Cubic Ni6MnBi from first principles

This crystal was built from Ni3Sn (Pm-3m) by replacing Sn by Bi, then making a 1 + 1 superlattice of Bi and Mn (111) planes.

We optimised the atoms and lattice with plane-wave PBEsol in our DFT code, keeping the symmetry. We then ran the hybrid HSE06 (our DFT code) and r2SCAN (VASP) on the result. For comparison we relaxed it with the machine-learned potential PET-OMat-S.

Computing times, on virtual CPUs of a shared Intel Xeon server
Method | k-points | One run
PBEsol (our DFT code) | 9×9×9 | 75 s on 1 CPU
r2SCAN (VASP) | 9×9×9 | not given
HSE06 (our DFT code) | 9×9×9 | 1.8 min on 16 CPUs
HISS (our DFT code) | 9×9×9 | 1.9 min on 16 CPUs
PET-OMat-S | n/a | under 1 s on 1 CPU
PBEsol+DMFT (w2dynamics) | 8×8×8 | not given
One run is the wall time to compute the 8-atom cell from scratch, at fixed geometry with those k-points, plus any analysis of its bands, orbitals and charges, which differs between methods. DMFT's k-points and times are for primitive cells, which can have fewer atoms, and one run covers its bands and all the iterations of its loop.

The formation energy's elemental references include antiferromagnetic fcc Mn. HSE06 tends to make a metal's bands too wide and its moments too large, so a GGA is often nearer to measurement. The density of states is a broadened average over interpolated bands, and can be 20% or more from the value at the Fermi level itself. Bulk Ni6MnBi (1 + 1 superlattice) was computed with parallel spins. At its relaxed geometry under PBEsol, the lower of two antiparallel starts ends about 40 meV per magnetic atom higher, and no other order was tried.

Cubic, Fm-3m (No. 225), with a = 7.296 Å
Ni 24d (0, 1/4, 1/4)
Mn 4a (0, 0, 0)
Bi 4b (0, 0, 1/2)

Property | Method and value
Formation energy (eV/atom) | PBEsol gives 0.081, PET-OMat-S gives 0.070
Spin moment per atom (μB) | PBEsol gives 0.59, HSE06 gives 0.80, r2SCAN gives 0.77
Volume per atom (Å³) | PBEsol gives 12.14, PET-OMat-S gives 12.67
Bulk modulus (GPa) | PET-OMat-S gives 154
Density of states within 0.4 eV of E_F (states/eV per atom) | PBEsol gives 0.93, HSE06 gives 0.33, r2SCAN gives 0.60

It has no band gap in PBEsol, and the states at the Fermi level are mainly Ni d. It has none in HSE06 or HISS either. Dynamical mean-field theory (PBEsol+DMFT in w2dynamics; U = 6 eV and J = 0.76 eV on Mn d; U = 8.5 eV and J = 0.93 eV on Ni d) describes the paramagnet at 600 K. Such results depend on U and J. The paramagnet is a metal whose carriers scatter off the localised d electrons of Mn, so no mass enhancement is given. It has unscreened d moments of up to 3.7 μB.

At 0 K, PET-OMat-S finds no imaginary vibration in a supercell of 64 atoms. In PBEsol it is unstable against its elements.